Relaxed structures: In4Te2SeS

Biaxial strain was applied to In4Te2SeS in the (0001) plane. Positive strain is tensile. The atoms and the rest of the lattice relaxed, so that the only stress is the imposed one.

In4Te2SeS (P3m1), relaxed in PBE+D3(BJ) (VASP):
{"group": "P3m1", "cell": {"a": 4.143, "c": 16.995}, "sites": [["In", "1a", 0, 0, 0.6694], ["In", "1a", 0, 0, 0.8335], ["In", "1c", "2/3", "1/3", 0.1767], ["In", "1c", "2/3", "1/3", 0.3411], ["S", "1a", 0, 0, 0.402], ["Se", "1c", "2/3", "1/3", 0.9063], ["Te", "1a", 0, 0, 0.089], ["Te", "1c", "2/3", "1/3", 0.5819]]}

In4Te2SeS (P3m1), -1.5% biaxial strain in the (0001) plane, relaxed in PBE+D3(BJ) (VASP):
{"group": "P3m1", "cell": {"a": 4.081, "c": 17.166}, "sites": [["In", "1a", 0, 0, 0.6706], ["In", "1a", 0, 0, 0.8328], ["In", "1c", "2/3", "1/3", 0.1772], ["In", "1c", "2/3", "1/3", 0.3397], ["S", "1a", 0, 0, 0.4024], ["Se", "1c", "2/3", "1/3", 0.907], ["Te", "1a", 0, 0, 0.0883], ["Te", "1c", "2/3", "1/3", 0.5819]]}

In4Te2SeS (P3m1), -3% biaxial strain in the (0001) plane, relaxed in PBE+D3(BJ) (VASP):
{"group": "P3m1", "cell": {"a": 4.019, "c": 17.317}, "sites": [["In", "1a", 0, 0, 0.6715], ["In", "1a", 0, 0, 0.8321], ["In", "1c", "2/3", "1/3", 0.1778], ["In", "1c", "2/3", "1/3", 0.3387], ["S", "1a", 0, 0, 0.4031], ["Se", "1c", "2/3", "1/3", 0.9076], ["Te", "1a", 0, 0, 0.0877], ["Te", "1c", "2/3", "1/3", 0.5816]]}

In4Te2SeS (P3m1), -4.5% biaxial strain in the (0001) plane, relaxed in PBE+D3(BJ) (VASP):
{"group": "P3m1", "cell": {"a": 3.957, "c": 17.469}, "sites": [["In", "1a", 0, 0, 0.6724], ["In", "1a", 0, 0, 0.8313], ["In", "1c", "2/3", "1/3", 0.1784], ["In", "1c", "2/3", "1/3", 0.3377], ["S", "1a", 0, 0, 0.4037], ["Se", "1c", "2/3", "1/3", 0.9081], ["Te", "1a", 0, 0, 0.0872], ["Te", "1c", "2/3", "1/3", 0.5813]]}

In4Te2SeS (P3m1), -4.5% biaxial strain in the (0001) plane, other dimensions held, relaxed in PBE+D3(BJ) (VASP):
{"group": "P3m1", "cell": {"a": 3.957, "c": 16.994}, "sites": [["In", "1a", 0, 0, 0.6707], ["In", "1a", 0, 0, 0.8328], ["In", "1c", "2/3", "1/3", 0.1771], ["In", "1c", "2/3", "1/3", 0.3396], ["S", "1a", 0, 0, 0.4067], ["Se", "1c", "2/3", "1/3", 0.9111], ["Te", "1a", 0, 0, 0.0841], ["Te", "1c", "2/3", "1/3", 0.5778]]}
